Relaxed structures: BaIrRhB2

In BaIrRhB2, one B atom in 10 was replaced by P or S. All runs used one cell of 25 atoms, in which the atoms and the lattice relaxed.

BaIrRhB2 (I-4m2), relaxed in vdW-DF3-opt2 (Quantum ESPRESSO):
{"group": "I-4m2", "cell": {"a": 3.922, "c": 11.32}, "sites": [["B", "4e", 0, 0, 0.3198], ["Ba", "2a", 0, 0, 0], ["Ir", "2d", 0, 0.5, 0.75], ["Rh", "2c", 0, 0.5, 0.25]]}

BaIrRhB2 (I-4m2), relaxed in HSE06 (our DFT code):
{"group": "I-4m2", "cell": {"a": 3.921, "c": 11.401}, "sites": [["B", "4e", 0, 0, 0.3147], ["Ba", "2a", 0, 0, 0], ["Ir", "2d", 0, 0.5, 0.75], ["Rh", "2c", 0, 0.5, 0.25]]}

P substituting for B in BaIrRhB2 (I-4m2), 1 in 10, relaxed in r2SCAN (our DFT code):
25
Lattice="-5.8808 -1.9655 5.7888 1.9608 -5.8982 5.7888 -1.9608 5.8982 5.7888" pbc="T T T"
Ir 0.008 -1.964 2.875
Rh -1.962 0.001 2.871
B -0.007 0.008 3.626
Ba -1.96 -1.966 5.749
Ba -5.866 -1.951 5.798
Ba -1.948 1.948 5.797
B -3.908 -3.927 7.86
B -0.01 -3.925 7.856
B -3.911 -0.007 7.856
B -0.013 -0.005 7.86
B -3.921 3.932 7.957
Ir -1.959 -3.963 8.687
Rh -3.934 -1.964 8.689
Rh 0.014 -1.968 8.689
Ir -5.881 0 8.653
Ir -1.961 0.032 8.687
Rh -3.919 1.965 8.66
B -1.969 -5.909 9.432
B -5.874 1.959 9.415
B -1.951 1.977 9.432
P -1.96 -1.966 9.887
Ba -3.935 -3.946 11.587
Ba -3.933 0.018 11.586
Rh -5.881 0 14.436
Ir -3.928 -1.968 14.453

P substituting for B in BaIrRhB2 (I-4m2), 1 in 10, relaxed in PBEsol (our DFT code):
25
Lattice="-5.8425 -1.9525 5.692 1.9479 -5.8587 5.692 -1.9479 5.8587 5.692" pbc="T T T"
Ir 0.007 -1.95 2.821
Rh -1.95 0.001 2.817
B -0.011 0.006 3.599
Ba -1.947 -1.953 5.65
Ba -5.819 -1.938 5.701
Ba -1.929 1.93 5.7
B -3.882 -3.899 7.706
B -0.011 -3.898 7.705
B -3.884 -0.007 7.705
B -0.013 -0.006 7.706
B -3.895 3.906 7.776
Ir -1.947 -3.935 8.542
Rh -3.907 -1.951 8.544
Rh 0.013 -1.955 8.544
Ir -5.843 0 8.507
Ir -1.948 0.029 8.542
Rh -3.893 1.952 8.509
B -1.954 -5.873 9.303
B -5.832 1.947 9.291
B -1.941 1.967 9.303
P -1.947 -1.953 9.757
Ba -3.919 -3.919 11.393
Ba -3.914 0.023 11.392
Ir -3.902 -1.955 14.205
Rh -5.843 0 14.196

P substituting for B in BaIrRhB2 (I-4m2), 1 in 10, relaxed in vdW-DF3-opt2 (Quantum ESPRESSO):
25
Lattice="-5.8816 -1.9656 5.7163 1.9611 -5.8986 5.7163 -1.9611 5.8986 5.7163" pbc="T T T"
Ir 0.008 -1.964 2.834
Rh -1.962 0.001 2.83
B -0.008 0.007 3.613
Ba -1.96 -1.966 5.676
Ba -5.855 -1.946 5.726
Ba -1.938 1.939 5.724
B -3.907 -3.925 7.735
B -0.011 -3.924 7.733
B -3.91 -0.008 7.733
B -0.014 -0.007 7.735
B -3.922 3.933 7.82
Ir -5.882 0.001 8.544
Rh -3.92 1.965 8.547
Ir -1.96 -3.963 8.578
Rh -3.934 -1.964 8.579
Rh 0.013 -1.968 8.579
Ir -1.961 0.031 8.578
B -1.967 -5.911 9.341
B -5.874 1.96 9.33
B -1.954 1.98 9.341
P -1.96 -1.966 9.807
Ba -3.947 -3.951 11.443
Ba -3.944 0.028 11.441
Ir -3.929 -1.968 14.266
Rh -5.882 0.001 14.258

P substituting for B in BaIrRhB2 (I-4m2), 1 in 10, relaxed in HSE06 (our DFT code):
25
Lattice="-5.8704 -1.9635 5.7653 1.957 -5.8912 5.7653 -1.957 5.8912 5.7653" pbc="T T T"
Ir 0.008 -1.962 2.866
Rh -1.959 0 2.859
B -0.006 0.006 3.58
Ba -1.957 -1.964 5.726
Ba -5.863 -1.955 5.771
Ba -1.948 1.952 5.77
B -0.01 -3.92 7.847
B -3.904 -0.007 7.847
B -3.901 -3.925 7.853
B -0.013 -0.002 7.853
B -3.914 3.928 7.938
Ir -5.87 0 8.618
Rh -3.911 1.963 8.624
Ir -1.956 -3.956 8.654
Rh -3.925 -1.961 8.656
Rh 0.012 -1.966 8.656
Ir -1.958 0.029 8.654
B -5.864 1.957 9.345
B -1.965 -5.899 9.369
B -1.948 1.972 9.369
P -1.957 -1.964 9.843
Ba -3.921 -3.936 11.536
Ba -3.923 0.012 11.536
Ir -3.921 -1.966 14.397
Rh -5.87 0 14.381

S substituting for B in BaIrRhB2 (I-4m2), 1 in 10, relaxed in r2SCAN (our DFT code):
25
Lattice="-5.8581 -1.9631 5.7864 1.9535 -5.8916 5.7864 -1.9535 5.8916 5.7864" pbc="T T T"
Ir 0.008 -1.959 2.875
Rh -1.955 0.002 2.86
B -0.008 0.011 3.636
Ba -1.953 -1.964 5.747
Ba -5.825 -1.944 5.792
Ba -1.931 1.931 5.79
B -3.893 -3.918 7.834
B -0.012 -3.922 7.833
B -3.893 -0.005 7.833
B -0.012 -0.009 7.834
B -3.906 3.928 7.937
Rh -3.904 1.963 8.646
Ir -1.955 -3.954 8.705
Rh -3.906 -1.957 8.686
Rh 0.001 -1.97 8.686
Ir -5.858 0.001 8.652
Ir -1.951 0.027 8.705
B -1.964 -5.906 9.43
B -5.851 1.954 9.423
B -1.941 1.979 9.43
S -1.953 -1.964 9.96
Ba -3.939 -3.946 11.578
Ba -3.928 0.033 11.577
Ir -3.913 -1.968 14.447
Rh -5.858 0.001 14.416

S substituting for B in BaIrRhB2 (I-4m2), 1 in 10, relaxed in PBEsol (our DFT code):
25
Lattice="-5.8204 -1.9489 5.6903 1.9409 -5.8489 5.6903 -1.9409 5.8489 5.6903" pbc="T T T"
Ir 0.009 -1.943 2.822
Rh -1.944 0.003 2.811
B -0.011 0.01 3.611
Ba -1.94 -1.949 5.648
Ba -5.786 -1.925 5.694
Ba -1.917 1.914 5.693
B -3.867 -3.889 7.679
B -0.012 -3.893 7.679
B -3.868 -0.005 7.679
B -0.013 -0.01 7.679
B -3.881 3.9 7.77
Rh -0.002 -1.956 8.546
Rh -3.878 -1.943 8.546
Ir -5.821 0.001 8.508
Rh -3.877 1.947 8.501
Ir -1.942 -3.921 8.557
Ir -1.938 0.022 8.557
B -1.951 -5.866 9.306
B -5.81 1.94 9.302
B -1.929 1.967 9.306
S -1.94 -1.949 9.81
Ba -3.915 -3.922 11.385
Ba -3.904 0.036 11.383
Ir -3.889 -1.955 14.202
Rh -5.821 0.001 14.179

S substituting for B in BaIrRhB2 (I-4m2), 1 in 10, relaxed in vdW-DF3-opt2 (Quantum ESPRESSO):
25
Lattice="-5.8603 -1.9628 5.7152 1.9542 -5.8906 5.7152 -1.9542 5.8906 5.7152" pbc="T T T"
Ir 0.009 -1.959 2.832
Rh -1.955 0.002 2.821
B -0.008 0.01 3.623
Ba -1.953 -1.963 5.675
Ba -5.818 -1.937 5.721
Ba -1.927 1.922 5.718
B -3.892 -3.914 7.711
B -0.014 -3.919 7.712
B -3.893 -0.007 7.712
B -0.015 -0.012 7.711
B -3.907 3.927 7.809
Ir -5.861 0.001 8.544
Rh -3.906 1.962 8.536
Ir -1.955 -3.952 8.593
Rh -3.905 -1.957 8.58
Rh -0.001 -1.969 8.58
Ir -1.951 0.025 8.593
B -1.964 -5.906 9.342
B -5.852 1.954 9.338
B -1.943 1.98 9.342
S -1.953 -1.963 9.885
Ba -3.949 -3.953 11.436
Ba -3.933 0.042 11.434
Rh -5.861 0.001 14.239
Ir -3.915 -1.968 14.262

S substituting for B in BaIrRhB2 (I-4m2), 1 in 10, relaxed in HSE06 (our DFT code):
25
Lattice="-5.8463 -1.9594 5.7638 1.9495 -5.8805 5.7638 -1.9495 5.8805 5.7638" pbc="T T T"
Ir 0.007 -1.956 2.868
Rh -1.951 0.001 2.851
B -0.007 0.008 3.596
Ba -1.949 -1.96 5.726
Ba -5.82 -1.941 5.766
Ba -1.934 1.929 5.765
B -3.887 -3.915 7.822
B -0.009 -3.917 7.819
B -3.888 -0.003 7.819
B -0.01 -0.005 7.822
B -3.898 3.921 7.918
Ir -5.846 0.001 8.626
Rh -3.896 1.96 8.615
Ir -1.951 -3.942 8.676
Rh -3.894 -1.953 8.657
Rh -0.003 -1.967 8.657
Ir -1.946 0.022 8.676
B -1.959 -5.893 9.37
B -5.839 1.952 9.36
B -1.938 1.973 9.37
S -1.949 -1.96 9.899
Ba -3.924 -3.938 11.53
Ba -3.913 0.032 11.529
Ir -3.904 -1.964 14.396
Rh -5.846 0.001 14.364
